Relaxed structures: Ge2N2O

The amount of Br in Ge2N2O was varied, by putting it in place of one O atom in cells of 40 and 20 atoms. In each cell the atoms and the lattice relaxed.

Ge2N2O (Cmc21), relaxed in r2SCAN+D3(BJ)-ATM:
{"group": "Cmc2_1", "cell": {"a": 9.298, "b": 5.749, "c": 5.11}, "sites": [["Ge", "8b", 0.1745, 0.1553, 0.5035], ["N", "8b", 0.2064, 0.129, 0.1534], ["O", "4a", 0, 0.2455, 0.5872]]}

Br substituting for O in Ge2N2O (Cmc21), 12.5% Br, relaxed in r2SCAN:
40
Lattice="0 5.8249 5.1713 0 5.806 -5.1499 -9.5849 0 0" pbc="T T T"
N -7.524 5.027 -4.362
N -2.061 5.027 -4.362
Ge -7.923 4.926 -2.59
Ge -1.662 4.926 -2.59
Ge -6.482 7.806 -2.546
Ge -3.103 7.806 -2.546
O -4.792 7.381 -2.25
O 0 4.516 -2.187
N -6.95 3.595 -1.776
N -2.635 3.595 -1.776
N -6.831 9.439 -1.774
N -2.754 9.439 -1.774
N -7.524 6.516 -1.748
N -2.061 6.516 -1.748
Ge -7.919 0.824 0.001
Ge -1.666 0.824 0.001
Ge -6.886 3.763 0.018
Ge -2.699 3.763 0.018
Ge -7.975 6.742 0.023
Ge -1.61 6.742 0.023
Ge -6.456 9.569 0.023
Ge -3.129 9.569 0.023
O 0 7.407 0.295
O 0 1.277 0.388
O -4.792 10.023 0.409
Br -4.792 4.906 0.633
N -6.903 2.139 0.816
N -2.682 2.139 0.816
N -7.897 5.059 0.823
N -1.688 5.059 0.823
N -6.795 7.928 0.809
N -2.79 7.928 0.809
Ge -6.473 7.811 2.612
Ge -3.112 7.811 2.612
Ge -7.973 4.902 2.66
Ge -1.612 4.902 2.66
O -4.792 7.469 3.045
O 0 4.483 3.246
N -7.537 6.528 3.39
N -2.048 6.528 3.39

Br substituting for O in Ge2N2O (Cmc21), 12.5% Br, relaxed in PBEsol:
40
Lattice="0 5.8329 5.1768 0 5.8135 -5.1549 -9.5897 0 0" pbc="T T T"
N -7.542 5.033 -4.375
N -2.048 5.033 -4.375
Ge -7.934 4.931 -2.595
Ge -1.656 4.931 -2.595
Ge -6.479 7.815 -2.55
Ge -3.111 7.815 -2.55
O 0 4.483 -2.165
O -4.795 7.355 -2.226
N -6.931 3.609 -1.785
N -2.659 3.609 -1.785
N -7.543 6.531 -1.758
N -2.047 6.531 -1.758
N -6.815 9.46 -1.784
N -2.775 9.46 -1.784
Ge -7.929 0.832 -0.001
Ge -1.66 0.832 -0.001
Ge -6.877 3.77 0.013
Ge -2.712 3.77 0.013
Ge -7.98 6.755 0.021
Ge -1.61 6.755 0.021
Ge -6.454 9.588 0.021
Ge -3.136 9.588 0.021
O 0 7.43 0.327
O 0 1.312 0.418
O -4.795 10.066 0.441
Br -4.795 4.898 0.654
N -6.887 2.14 0.807
N -2.703 2.14 0.807
N -7.895 5.066 0.818
N -1.695 5.066 0.818
N -6.785 7.938 0.802
N -2.805 7.938 0.802
Ge -6.472 7.821 2.612
Ge -3.118 7.821 2.612
Ge -7.977 4.907 2.66
Ge -1.613 4.907 2.66
O -4.795 7.435 3.063
O 0 4.459 3.253
N -7.56 6.546 3.385
N -2.03 6.546 3.385

Br substituting for O in Ge2N2O (Cmc21), 12.5% Br, relaxed in HSE06:
40
Lattice="0 5.838 5.1765 0 5.8183 -5.1542 -9.6014 0 0" pbc="T T T"
N -7.513 5.045 -4.355
N -2.088 5.045 -4.355
Ge -7.928 4.939 -2.588
Ge -1.673 4.939 -2.588
Ge -6.498 7.826 -2.546
Ge -3.103 7.826 -2.546
O -4.801 7.435 -2.28
O 0 4.57 -2.214
N -6.983 3.593 -1.766
N -2.618 3.593 -1.766
N -6.866 9.45 -1.765
N -2.736 9.45 -1.765
N -7.508 6.519 -1.739
N -2.093 6.519 -1.739
Ge -7.927 0.82 0.004
Ge -1.675 0.82 0.004
Ge -6.894 3.768 0.023
Ge -2.707 3.768 0.023
Ge -7.979 6.749 0.024
Ge -1.623 6.749 0.024
Ge -6.474 9.586 0.025
Ge -3.127 9.586 0.025
O 0 7.382 0.263
O 0 1.246 0.361
O -4.801 10.017 0.372
Br -4.801 4.913 0.625
N -6.937 2.15 0.828
N -2.664 2.15 0.828
N -7.884 5.074 0.832
N -1.717 5.074 0.832
N -6.827 7.954 0.821
N -2.774 7.954 0.821
Ge -6.49 7.831 2.619
Ge -3.111 7.831 2.619
Ge -7.978 4.917 2.664
Ge -1.623 4.917 2.664
O -4.801 7.519 3.025
O 0 4.525 3.224
N -7.525 6.532 3.405
N -2.077 6.532 3.405

Br substituting for O in Ge2N2O (Cmc21), 25% Br, relaxed in r2SCAN:
20
Lattice="0 5.8372 0.034 4.9781 -2.9487 -5.153 -4.9781 -2.9487 -5.153" pbc="T T T"
Br 0 -4.124 -9.807
Ge -1.74 -0.964 -7.758
Ge 1.74 -0.964 -7.758
O 0 -1.104 -7.505
N -2.524 -2.372 -6.894
N 2.524 -2.372 -6.894
N -2.278 0.567 -6.874
N 2.278 0.567 -6.874
Ge -1.618 0.802 -5.162
Ge 1.618 0.802 -5.162
Ge -2.724 -2.097 -5.107
Ge 2.724 -2.097 -5.107
O 0 1.501 -5.139
N -1.637 -0.833 -4.287
N 1.637 -0.833 -4.287
N -2.665 2.069 -4.326
N 2.665 2.069 -4.326
Ge -1.658 -0.94 -2.44
Ge 1.658 -0.94 -2.44
O 0 4.782 -1.775

Br substituting for O in Ge2N2O (Cmc21), 25% Br, relaxed in PBEsol:
20
Lattice="0 5.8489 0.0325 4.98 -2.9532 -5.1637 -4.98 -2.9532 -5.1637" pbc="T T T"
Br 0 -4.111 -9.768
Ge -1.737 -0.964 -7.78
Ge 1.737 -0.964 -7.78
O 0 -1.165 -7.481
N -2.565 -2.359 -6.919
N 2.565 -2.359 -6.919
N -2.258 0.581 -6.902
N 2.258 0.581 -6.902
Ge -1.619 0.812 -5.176
Ge 1.619 0.812 -5.176
Ge -2.749 -2.095 -5.125
Ge 2.749 -2.095 -5.125
O 0 1.532 -5.1
N -2.695 2.074 -4.353
N 2.695 2.074 -4.353
N -1.649 -0.835 -4.31
N 1.649 -0.835 -4.31
Ge -1.657 -0.946 -2.456
Ge 1.657 -0.946 -2.456
O 0 4.744 -1.776

Br substituting for O in Ge2N2O (Cmc21), 25% Br, relaxed in r2SCAN+D3(BJ)-ATM:
20
Lattice="0 5.8156 0.0345 4.9673 -2.9382 -5.138 -4.9673 -2.9382 -5.138" pbc="T T T"
Br 0 -4.093 -9.763
Ge -1.734 -0.966 -7.738
Ge 1.734 -0.966 -7.738
O 0 -1.115 -7.471
N -2.53 -2.363 -6.877
N 2.53 -2.363 -6.877
N -2.267 0.565 -6.858
N 2.267 0.565 -6.858
Ge -2.722 -2.083 -5.091
Ge 2.722 -2.083 -5.091
Ge -1.61 0.802 -5.148
Ge 1.61 0.802 -5.148
O 0 1.517 -5.121
N -1.614 -0.833 -4.278
N 1.614 -0.833 -4.278
N -2.67 2.059 -4.32
N 2.67 2.059 -4.32
Ge -1.649 -0.942 -2.433
Ge 1.649 -0.942 -2.433
O 0 4.745 -1.755

Br substituting for O in Ge2N2O (Cmc21), 25% Br, relaxed in HSE06:
20
Lattice="0 5.8314 0.0355 4.983 -2.947 -5.1539 -4.983 -2.947 -5.1539" pbc="T T T"
Br 0 -4.165 -9.833
Ge -1.744 -0.963 -7.757
Ge 1.744 -0.963 -7.757
O 0 -1.094 -7.541
N -2.519 -2.372 -6.889
N 2.519 -2.372 -6.889
N -2.285 0.564 -6.867
N 2.285 0.564 -6.867
Ge -1.62 0.801 -5.158
Ge 1.62 0.801 -5.158
O 0 1.481 -5.157
Ge -2.721 -2.092 -5.103
Ge 2.721 -2.092 -5.103
N -1.643 -0.827 -4.28
N 1.643 -0.827 -4.28
N -2.645 2.074 -4.314
N 2.645 2.074 -4.314
Ge -1.662 -0.937 -2.435
Ge 1.662 -0.937 -2.435
O 0 4.777 -1.788
